Hexagonal K6MnO4 from first principles

The starting structure is that of K6CdO4 (P63mc), with Cd replaced by Mn.

Method
VASP relaxed the atoms and the lattice in PBE+U, with PBE PAW potentials (O, K_sv, Mn_pv), a 520 eV cutoff, Gaussian smearing of 0.05 eV, U = 3.9 eV on Mn d and 3×3×4 k-points along the computed cell's own vectors. r2SCAN was run once at that geometry, with no U, from the same starting spins. The spins are collinear and spin–orbit coupling is left out, so no moment has an orbital part. An atom's moment is the part within a sphere round it, so the atoms' moments needn't add up to the cell's. In a test, such moments on V to Ni lay typically 0.2 to 0.4 μB from measured ordered moments. In a test, a search of spin orders like the one below ended with antiparallel spins for three in four known antiferromagnets, and with parallel ones for seven in eight ferromagnets.

Computing times, on virtual CPUs of a shared server
Method | k-points | Work | Runs | Total CPU time
PBE+U (VASP) | 3×3×4 | 1 cell of 22 atoms, relaxed | 4 | 88 min
r2SCAN (VASP) | 3×3×4 | 1 cell of 22 atoms, fixed geometry | 1 | 39 min
A total includes any relaxation, mostly from another method's geometry, and further runs for band edges, spin states, other properties or references, whose cells and meshes can differ.

The PBE+U formation energy is against the pure elements, each relaxed by the same method but with no U on Mn. It includes the fitted corrections of Wang et al. (2021) that the Materials Project uses: −0.687 eV for each O and −1.668 eV for each Mn. In a test on known compounds, such values lay typically 0.05 eV per atom from measured enthalpies, and over 0.18 in one case of ten. It doesn't show whether the crystal is stable against other compounds.

Results
Property | Method and value
Net spin moment of the 22-atom cell | PBE+U gives 0.00 μB, r2SCAN gives 0.00 μB
Formation energy | PBE+U gives −1.446 eV/atom
Volume | PBE+U gives 19.89 Å³ per atom

In PBE+U the state given has antiparallel spins that cancel, and a gap at the computed k-points. Its spins started with sizes of 5 μB on Mn. The crystal was first relaxed from a start with parallel spins, and one other pattern of signs was then tried at that geometry. That lay 2 meV per atom of Mn below the first state, so it was relaxed in its turn and is the one given. The first had parallel spins, with a net moment of 10.00 μB for this cell. So small a difference leaves the true order open. The relaxation kept the symmetry of the atoms and their starting spins. Any distortions of under 0.02 Å were then averaged out.

Structure
The crystal is hexagonal (P63mc). Its 22-atom cell in fractional coordinates:
a, b, c = 8.688, 8.688, 6.693 Å; α, β, γ = 90°, 90°, 120°
O 0.8013 0.6026 0.8537
O 0.1987 0.8013 0.3537
O 0.6026 0.8013 0.3537
O 0.3974 0.1987 0.8537
O 0.8013 0.1987 0.8537
O 0.1987 0.3974 0.3537
O 0.3333 0.6667 0.9358
O 0.6667 0.3333 0.4358
K 0.0744 0.5372 0.6424
K 0.5372 0.0744 0.1424
K 0.4628 0.5372 0.6424
K 0.4628 0.9256 0.6424
K 0.8561 0.7121 0.4731
K 0.1439 0.8561 0.9731
K 0.5372 0.4628 0.1424
K 0.7121 0.8561 0.9731
K 0.1439 0.2879 0.9731
K 0.8561 0.1439 0.4731
K 0.2879 0.1439 0.4731
K 0.9256 0.4628 0.1424
Mn 0.3333 0.6667 0.2492
Mn 0.6667 0.3333 0.7492

Spin moments in μB, in the same order of atoms:
PBE+U: −0.02 0.02 0.02 −0.02 −0.02 0.02 0.03 −0.03 0.00 0.00 0.00 0.00 0.00 0.00 0.00 0.00 0.00 0.00 0.00 0.00 4.50 −4.50
r2SCAN: −0.04 0.04 0.04 −0.04 −0.04 0.04 0.06 −0.06 0.00 0.00 0.00 0.00 0.00 0.00 0.00 0.00 0.00 0.00 0.00 0.00 4.36 −4.36